Relaxed structures: In4AlSb5

One point defect at a time was put into In4AlSb5: Al vacancy; In interstitial. The perfect cell has 40 atoms. Its lattice was held, and the atoms relaxed.

A neutral Al vacancy in In4AlSb5 (I-4), 40-atom cell, relaxed in r2SCAN:
{"group": "I-4", "cell": {"a": 14.475, "c": 12.953}, "sites": [["Al", "2b", 0, 0, 0.5], ["Al", "2c", 0, 0.5, 0.25], ["Al", "2d", 0, 0.5, 0.75], ["In", "8g", 0.0915, 0.1967, 0.2455], ["In", "8g", 0.0975, 0.7059, 0.0041], ["In", "8g", 0.098, 0.6975, 0.5008], ["In", "8g", 0.1011, 0.1931, 0.7546], ["Sb", "8g", 0.0437, 0.8735, 0.1056], ["Sb", "8g", 0.0471, 0.3543, 0.8684], ["Sb", "8g", 0.0482, 0.8556, 0.6201], ["Sb", "8g", 0.0508, 0.3554, 0.3685], ["Sb", "8g", 0.2482, 0.2501, 0.1261]]}

A neutral Al vacancy in In4AlSb5 (I-4), 40-atom cell, relaxed in PBEsol:
{"group": "I-4", "cell": {"a": 14.403, "c": 12.889}, "sites": [["Al", "2b", 0, 0, 0.5], ["Al", "2c", 0, 0.5, 0.25], ["Al", "2d", 0, 0.5, 0.75], ["In", "8g", 0.0906, 0.196, 0.2432], ["In", "8g", 0.0976, 0.6973, 0.5008], ["In", "8g", 0.098, 0.7075, 0.0052], ["In", "8g", 0.1009, 0.1913, 0.7568], ["Sb", "8g", 0.0417, 0.8786, 0.0999], ["Sb", "8g", 0.0465, 0.3535, 0.8691], ["Sb", "8g", 0.0484, 0.8555, 0.6212], ["Sb", "8g", 0.0514, 0.3544, 0.368], ["Sb", "8g", 0.2491, 0.2508, 0.1268]]}

A neutral In interstitial in In4AlSb5 (I-4), 40-atom cell, relaxed in r2SCAN:
{"group": "I-4", "cell": {"a": 14.475, "c": 12.953}, "sites": [["Al", "8g", 0.2463, 0.2501, 0.1278], ["In", "2c", 0, 0.5, 0.25], ["In", "8g", 0.05, 0.8491, 0.6292], ["In", "8g", 0.0515, 0.347, 0.8737], ["In", "8g", 0.0523, 0.8483, 0.1226], ["In", "8g", 0.054, 0.3362, 0.3871], ["Sb", "4e", 0, 0, 0.246], ["Sb", "4f", 0, 0.5, 0.5035], ["Sb", "8g", 0.1053, 0.2022, 0.0068], ["Sb", "8g", 0.1058, 0.7008, 0.2538], ["Sb", "8g", 0.1064, 0.7014, 0.7567], ["Sb", "8g", 0.1111, 0.1916, 0.5148]]}

A neutral In interstitial in In4AlSb5 (I-4), 40-atom cell, relaxed in PBEsol:
{"group": "I-4", "cell": {"a": 14.403, "c": 12.889}, "sites": [["Al", "8g", 0.2457, 0.2504, 0.1285], ["In", "2c", 0, 0.5, 0.25], ["In", "8g", 0.05, 0.849, 0.6297], ["In", "8g", 0.0513, 0.3472, 0.8741], ["In", "8g", 0.0523, 0.8481, 0.1226], ["In", "8g", 0.0544, 0.3355, 0.388], ["Sb", "4e", 0, 0, 0.2456], ["Sb", "4f", 0, 0.5, 0.5024], ["Sb", "8g", 0.1048, 0.6999, 0.2534], ["Sb", "8g", 0.1052, 0.2021, 0.0066], ["Sb", "8g", 0.1063, 0.7009, 0.7564], ["Sb", "8g", 0.1115, 0.1905, 0.5155]]}
